Orthorhombic Pb2MgHgTe4 from first principles

Pb2MgHgTe4 was modelled from Pb2SnHgTe4 (Cmmm; itself made from PbTe by substitution) by replacing Sn by Mg.

How was it computed?
VASP relaxed the cell in r2SCAN, with PBE PAW potentials (Mg, Te, Hg, Pb_d), a 500 eV cutoff, Gaussian smearing of 0.1 eV. A copy was also relaxed with PBEsol (VASP) and the machine-learned potential PET-MAD-S 1.6.

Computing times, on virtual CPUs of a shared Intel Xeon server
Method | k-points | One run
r2SCAN (VASP) | 5×5×8 | not given
r2SCAN (GPAW) | 5×5×8 | 6.8 min on 8 CPUs
PBEsol (VASP) | 5×5×8 | not given
PET-MAD-S 1.6 | n/a | under 1 s on 1 CPU
One run is the wall time to compute the 8-atom cell from scratch, at fixed geometry with those k-points, plus any analysis of its bands, orbitals and charges, which differs between methods.

A machine-learned potential finds that this structure, once disturbed, distorts and gains at least 41 meV per atom.

What does the calculation predict?
Property | r2SCAN | PBEsol | PET-MAD-S 1.6
Formation energy (eV/atom) | −0.447 | −0.339 | −0.471
Volume per atom (Å³) | 32.15 | 30.30 | 32.11

It has no band gap in r2SCAN.

What is known of its stability?
At 0 K, PET-MAD-S 1.6 finds it unstable, with imaginary vibration at the zone centre (down to 47i cm⁻¹).

Where are the atoms?
{"space_group": "Cmmm (No. 65)", "abc_angstrom": [8.953, 12.869, 4.465], "angles": [90, 90, 90], "sites": [["Mg", "2c", 0, 0.5, 0.5], ["Te", "4g", 0.2328, 0, 0], ["Te", "4j", 0, 0.2812, 0.5], ["Hg", "2d", 0, 0, 0.5], ["Pb", "4e", 0.25, 0.25, 0]]}

Mg has 6 Te at 2.82 to 3.27 Å; Hg has 6 Te at 3.05 to 3.62 Å.